Relaxed structures: AlB3N4

Biaxial strain was applied to AlB3N4 in the (100) plane. Positive strain is tensile. Indices refer to the conventional cell of the ordered crystal (P-4m2). On the cubic axes of the simpler crystal in which B and Al aren't told apart, (100) is of the type {110}. The atoms and the rest of the lattice relaxed, so that the only stress is the imposed one.

AlB3N4 (P-4m2), relaxed in PBEsol (Quantum ESPRESSO):
{"group": "P-4m2", "cell": {"a": 2.665, "c": 7.776}, "sites": [["Al", "1c", 0.5, 0.5, 0.5], ["B", "1b", 0.5, 0.5, 0], ["B", "2e", 0, 0, 0.2281], ["N", "2g", 0, 0.5, 0.3402], ["N", "2g", 0, 0.5, 0.8865]]}

AlB3N4 (P-4m2), relaxed in PBE+D3(BJ) (VASP):
{"group": "P-4m2", "cell": {"a": 2.665, "c": 7.769}, "sites": [["Al", "1c", 0.5, 0.5, 0.5], ["B", "1b", 0.5, 0.5, 0], ["B", "2e", 0, 0, 0.2284], ["N", "2g", 0, 0.5, 0.3407], ["N", "2g", 0, 0.5, 0.8864]]}

AlB3N4 (P-4m2), -0.75% biaxial strain in the (100) plane, relaxed in PBEsol (Quantum ESPRESSO):
{"group": "Pmm2", "cell": {"a": 2.646, "b": 2.671, "c": 7.718}, "sites": [["Al", "1d", 0.5, 0.5, 0.5003], ["B", "1a", 0, 0, 0.2281], ["B", "1a", 0, 0, 0.772], ["B", "1d", 0.5, 0.5, 0.0001], ["N", "1b", 0, 0.5, 0.3399], ["N", "1b", 0, 0.5, 0.8865], ["N", "1c", 0.5, 0, 0.1134], ["N", "1c", 0.5, 0, 0.6597]]}

AlB3N4 (P-4m2), -0.75% biaxial strain in the (100) plane, relaxed in PBE+D3(BJ) (VASP):
{"group": "Pmm2", "cell": {"a": 2.645, "b": 2.67, "c": 7.711}, "sites": [["Al", "1d", 0.5, 0.5, 0.5003], ["B", "1a", 0, 0, 0.2283], ["B", "1a", 0, 0, 0.7717], ["B", "1d", 0.5, 0.5, 0.0001], ["N", "1b", 0, 0.5, 0.3404], ["N", "1b", 0, 0.5, 0.8864], ["N", "1c", 0.5, 0, 0.1135], ["N", "1c", 0.5, 0, 0.6593]]}

AlB3N4 (P-4m2), -1.5% biaxial strain in the (100) plane, relaxed in PBEsol (Quantum ESPRESSO):
{"group": "Pmm2", "cell": {"a": 2.626, "b": 2.678, "c": 7.66}, "sites": [["Al", "1d", 0.5, 0.5, 0.5006], ["B", "1a", 0, 0, 0.228], ["B", "1a", 0, 0, 0.7721], ["B", "1d", 0.5, 0.5, 0.0002], ["N", "1b", 0, 0.5, 0.3396], ["N", "1b", 0, 0.5, 0.8865], ["N", "1c", 0.5, 0, 0.1133], ["N", "1c", 0.5, 0, 0.6597]]}

AlB3N4 (P-4m2), -1.5% biaxial strain in the (100) plane, relaxed in PBE+D3(BJ) (VASP):
{"group": "Pmm2", "cell": {"a": 2.625, "b": 2.677, "c": 7.653}, "sites": [["Al", "1d", 0.5, 0.5, 0.5006], ["B", "1a", 0, 0, 0.2283], ["B", "1a", 0, 0, 0.7718], ["B", "1d", 0.5, 0.5, 0.0001], ["N", "1b", 0, 0.5, 0.3401], ["N", "1b", 0, 0.5, 0.8864], ["N", "1c", 0.5, 0, 0.1134], ["N", "1c", 0.5, 0, 0.6592]]}

AlB3N4 (P-4m2), -2.25% biaxial strain in the (100) plane, relaxed in PBEsol (Quantum ESPRESSO):
{"group": "Pmm2", "cell": {"a": 2.606, "b": 2.685, "c": 7.601}, "sites": [["Al", "1d", 0.5, 0.5, 0.501], ["B", "1a", 0, 0, 0.2281], ["B", "1a", 0, 0, 0.7722], ["B", "1d", 0.5, 0.5, 0.0003], ["N", "1b", 0, 0.5, 0.3393], ["N", "1b", 0, 0.5, 0.8865], ["N", "1c", 0.5, 0, 0.1131], ["N", "1c", 0.5, 0, 0.6595]]}

AlB3N4 (P-4m2), -2.25% biaxial strain in the (100) plane, relaxed in PBE+D3(BJ) (VASP):
{"group": "Pmm2", "cell": {"a": 2.605, "b": 2.683, "c": 7.595}, "sites": [["Al", "1d", 0.5, 0.5, 0.501], ["B", "1a", 0, 0, 0.2283], ["B", "1a", 0, 0, 0.772], ["B", "1d", 0.5, 0.5, 0.0003], ["N", "1b", 0, 0.5, 0.3398], ["N", "1b", 0, 0.5, 0.8864], ["N", "1c", 0.5, 0, 0.1133], ["N", "1c", 0.5, 0, 0.6591]]}

AlB3N4 (P-4m2), -2.25% biaxial strain in the (100) plane, other dimensions held, relaxed in PBEsol (Quantum ESPRESSO):
{"group": "Pmm2", "cell": {"a": 2.606, "b": 2.665, "c": 7.601}, "sites": [["Al", "1d", 0.5, 0.5, 0.5007], ["B", "1a", 0, 0, 0.228], ["B", "1a", 0, 0, 0.7723], ["B", "1d", 0.5, 0.5, 0.0002], ["N", "1b", 0, 0.5, 0.3394], ["N", "1b", 0, 0.5, 0.8865], ["N", "1c", 0.5, 0, 0.1131], ["N", "1c", 0.5, 0, 0.6597]]}

AlB3N4 (P-4m2), -2.25% biaxial strain in the (100) plane, other dimensions held, relaxed in PBE+D3(BJ) (VASP):
{"group": "Pmm2", "cell": {"a": 2.605, "b": 2.665, "c": 7.595}, "sites": [["Al", "1d", 0.5, 0.5, 0.5007], ["B", "1a", 0, 0, 0.2283], ["B", "1a", 0, 0, 0.772], ["B", "1d", 0.5, 0.5, 0.0002], ["N", "1b", 0, 0.5, 0.3399], ["N", "1b", 0, 0.5, 0.8864], ["N", "1c", 0.5, 0, 0.1133], ["N", "1c", 0.5, 0, 0.6593]]}
